Relaxed structures: Bi4S3Te3

One point defect at a time was put into Bi4S3Te3: S-on-Te antisite (3-fold site); Bi-on-Te antisite (6-fold site); Bi interstitial. The perfect cell has 30 atoms. Its lattice was held, and the atoms relaxed.

Bi4S3Te3 (P-1), relaxed in PBE+D3(BJ):
{"group": "P-1", "cell": {"a": 4.189, "b": 7.132, "c": 10.083, "alpha": 100.06, "beta": 90.0, "gamma": 90.0}, "sites": [["Bi", "2i", 0.0002, 0.6111, 0.7892], ["Bi", "2i", 0.4985, 0.8942, 0.1862], ["S", "1a", 0, 0, 0], ["S", "2i", 0.0007, 0.2373, 0.6736], ["Te", "1e", 0.5, 0.5, 0], ["Te", "2i", 0.4999, 0.7336, 0.6043]]}

A neutral S-on-Te antisite (3-fold site) in Bi4S3Te3 (P-1), 30-atom cell, relaxed in PBE+D3(BJ):
30
Lattice="7.1283 -4.1889 0.2205 -2.0665 4.1889 9.8685 -7.1283 -8.3779 -0.2205" pbc="T T T"
S -7.121 -8.362 -0.174
Te -3.557 -10.46 -0.061
S 0.011 -8.406 0.012
S 0.009 -4.176 0.019
Te 3.538 -6.292 0.149
Bi -1.136 -6.289 1.84
Bi -1.141 -2.108 1.843
Bi -1.098 -10.471 1.853
Bi -4.806 -8.33 1.942
Bi 2.312 -8.43 2.151
Bi 2.349 -4.187 2.213
S -2.366 -8.347 3.189
S -2.378 -4.215 3.183
S -6.012 -6.284 3.306
S 4.775 -4.199 3.428
Te 1.074 -6.317 3.975
Te 1.077 -2.059 3.978
Te -3.192 -6.302 5.901
Te -3.159 -2.091 5.92
Te 3.982 -2.079 6.143
S -6.827 -4.214 6.468
S 0.3 -4.176 6.708
S 0.303 0.017 6.708
Bi -4.418 -4.205 7.691
Bi -4.402 0.013 7.718
Bi 2.715 0.007 7.941
Bi -0.925 -6.286 8.038
Bi -0.928 -2.079 8.067
Bi -0.915 2.094 8.069
Te -5.624 -2.097 9.742

A neutral Bi-on-Te antisite (6-fold site) in Bi4S3Te3 (P-1), 30-atom cell, spin-polarized, relaxed in PBE+D3(BJ):
{"group": "P-1", "cell": {"a": 8.271, "b": 10.918, "c": 11.002, "alpha": 100.81, "beta": 99.98, "gamma": 109.47}, "sites": [["Bi", "1b", 0, 0, 0.5], ["Bi", "2i", 0.0064, 0.8133, 0.9021], ["Bi", "2i", 0.1663, 0.2124, 0.7716], ["Bi", "2i", 0.1674, 0.7891, 0.56], ["Bi", "2i", 0.3253, 0.1854, 0.43], ["Bi", "2i", 0.3398, 0.8133, 0.236], ["Bi", "2i", 0.498, 0.2133, 0.1081], ["S", "1f", 0.5, 0, 0.5], ["S", "2i", 0.1198, 0.3283, 0.3536], ["S", "2i", 0.1688, 0.0022, 0.1666], ["S", "2i", 0.215, 0.6734, 0.9799], ["S", "2i", 0.4553, 0.3294, 0.6883], ["Te", "2i", 0.0204, 0.6025, 0.2909], ["Te", "2i", 0.3117, 0.3992, 0.0463], ["Te", "2i", 0.3338, 0.9997, 0.8335], ["Te", "2i", 0.3547, 0.5989, 0.6257]]}

A neutral Bi interstitial in Bi4S3Te3 (P-1), 30-atom cell, relaxed in PBE+D3(BJ):
{"group": "P-1", "cell": {"a": 8.271, "b": 10.918, "c": 11.002, "alpha": 100.81, "beta": 99.98, "gamma": 109.47}, "sites": [["Bi", "1a", 0, 0, 0], ["Bi", "2i", 0.0031, 0.3303, 0.9035], ["Bi", "2i", 0.1651, 0.7156, 0.7707], ["Bi", "2i", 0.1665, 0.2907, 0.5669], ["Bi", "2i", 0.3287, 0.6925, 0.4367], ["Bi", "2i", 0.3488, 0.3207, 0.2507], ["Bi", "2i", 0.4696, 0.6877, 0.1207], ["S", "1h", 0.5, 0.5, 0.5], ["S", "2i", 0.1183, 0.8234, 0.3473], ["S", "2i", 0.1672, 0.4937, 0.182], ["S", "2i", 0.25, 0.2235, 0.9822], ["S", "2i", 0.4546, 0.8321, 0.6897], ["Te", "1g", 0, 0.5, 0.5], ["Te", "2i", 0.0291, 0.1023, 0.293], ["Te", "2i", 0.3047, 0.8924, 0.0474], ["Te", "2i", 0.3326, 0.5047, 0.8326], ["Te", "2i", 0.3566, 0.1055, 0.6229]]}
